Trigonal Co9Pd5 from first principles

The starting structure is that of Co (P6_3/mmc), with 5/14 of the Co replaced by Pd in one ordered arrangement.

Structure relaxed by PBEsol in our DFT code. Also run on that structure: LDA (VASP). Relaxed separately: the machine-learned potential MACE-MPA-0.

Computing times, on virtual CPUs of a shared Intel Xeon (Granite Rapids) server
Method | k-points | One run
PBEsol (our DFT code) | 14×14×1 | 1.7 min on 8 CPUs
LDA (VASP) | 14×14×1 | not given
MACE-MPA-0 | n/a | under 1 s on 1 CPU
One run is the wall time to compute the 14-atom cell from scratch, at fixed geometry with those k-points, plus any analysis of its bands, orbitals and charges, which differs between methods.

The density of states is a broadened average over interpolated bands, and can be 20% or more from the value at the Fermi level itself. The spins were started parallel, and another order may lie lower.

The crystal is trigonal (P3m1). Its primitive cell in fractional coordinates:
a, b, c = 2.604, 2.604, 28.904 Å; α, β, γ = 90°, 90°, 120°
Co 0.6667 0.3333 0.113
Co 0.3333 0.6667 0.1787
Co 0.6667 0.3333 0.2441
Co 0.6667 0.3333 0.3928
Co 0.3333 0.6667 0.4571
Co 0.6667 0.3333 0.6865
Co 0.3333 0.6667 0.752
Co 0.6667 0.3333 0.8178
Co 0.6667 0.3333 0.9653
Pd 0.3333 0.6667 0.0389
Pd 0.3333 0.6667 0.3183
Pd 0.6667 0.3333 0.5305
Pd 0.3333 0.6667 0.6133
Pd 0.3333 0.6667 0.8918

Property | Method and value
Formation energy (eV/atom) | PBEsol gives 0.088, MACE-MPA-0 gives 0.080
Bulk modulus (GPa) | MACE-MPA-0 gives 181
Density of states within 0.4 eV of E_F (states/eV per atom) | PBEsol gives 0.99, LDA gives 1.08

At 0 K, MACE-MPA-0 finds no imaginary vibration at the zone centre. In PBEsol it is unstable against its elements.